Relaxed structures: Sn2S2SeTe

In strained Sn2S2SeTe, one Te atom in 4 was replaced by Sb, I or Bi. All runs used one cell of 24 atoms, in which the atoms and the lattice normal to the strained plane relaxed.

Sn2S2SeTe (P3m1), under +1% of biaxial strain in the (0001) plane (on the ordered crystal's own axes), relaxed in PBE+D3(BJ) (VASP):
{"group": "P3m1", "cell": {"a": 3.837, "c": 11.937}, "sites": [["S", "1a", 0, 0, 0.2339], ["S", "1b", "1/3", "2/3", 0.0074], ["Se", "1c", "2/3", "1/3", 0.7534], ["Sn", "1a", 0, 0, 0.8879], ["Sn", "1c", "2/3", "1/3", 0.3532], ["Te", "1b", "1/3", "2/3", 0.5142]]}

Sb substituting for Te in Sn2S2SeTe (P3m1), under +1% of biaxial strain in the (0001) plane (on the ordered crystal's own axes), 1 in 4, relaxed in PBE+D3(BJ) (VASP):
{"group": "P3m1", "cell": {"a": 7.675, "c": 11.923}, "sites": [["S", "1a", 0, 0, 0.0067], ["S", "1b", "1/3", "2/3", 0.2382], ["S", "3d", 0.3377, 0.1688, 0.231], ["S", "3d", 0.5001, 0.0001, 0.0066], ["Sb", "1a", 0, 0, 0.5281], ["Se", "1c", "2/3", "1/3", 0.7532], ["Se", "3d", 0.1655, 0.3309, 0.7507], ["Sn", "1b", "1/3", "2/3", 0.8865], ["Sn", "1c", "2/3", "1/3", 0.3527], ["Sn", "3d", 0.1639, 0.3277, 0.3522], ["Sn", "3d", 0.3337, 0.1669, 0.8871], ["Te", "3d", 0.5021, 0.0042, 0.5173]]}

I substituting for Te in Sn2S2SeTe (P3m1), under +1% of biaxial strain in the (0001) plane (on the ordered crystal's own axes), 1 in 4, relaxed in PBE+D3(BJ) (VASP):
{"group": "P3m1", "cell": {"a": 7.675, "c": 12.034}, "sites": [["I", "1a", 0, 0, 0.5225], ["S", "1a", 0, 0, 0.0061], ["S", "1b", "1/3", "2/3", 0.2273], ["S", "3d", 0.3228, 0.1614, 0.236], ["S", "3d", 0.5012, 0.0023, 0.0081], ["Se", "1c", "2/3", "1/3", 0.7544], ["Se", "3d", 0.1688, 0.3377, 0.7565], ["Sn", "1b", "1/3", "2/3", 0.8918], ["Sn", "1c", "2/3", "1/3", 0.3518], ["Sn", "3d", 0.1724, 0.3447, 0.3502], ["Sn", "3d", 0.3332, 0.1666, 0.8881], ["Te", "3d", 0.5012, 0.0024, 0.5098]]}

Bi substituting for Te in Sn2S2SeTe (P3m1), under +1% of biaxial strain in the (0001) plane (on the ordered crystal's own axes), 1 in 4, relaxed in PBE+D3(BJ) (VASP):
{"group": "P3m1", "cell": {"a": 7.675, "c": 11.956}, "sites": [["Bi", "1a", 0, 0, 0.5937], ["S", "1a", 0, 0, 0.998], ["S", "1b", "1/3", "2/3", 0.2356], ["S", "3d", 0.332, 0.166, 0.2278], ["S", "3d", 0.5073, 0.0147, 0.0082], ["Se", "1c", "2/3", "1/3", 0.748], ["Se", "3d", 0.1681, 0.3363, 0.7412], ["Sn", "1b", "1/3", "2/3", 0.9072], ["Sn", "1c", "2/3", "1/3", 0.344], ["Sn", "3d", 0.1671, 0.3342, 0.3504], ["Sn", "3d", 0.3364, 0.1682, 0.8823], ["Te", "3d", 0.5071, 0.0142, 0.5147]]}
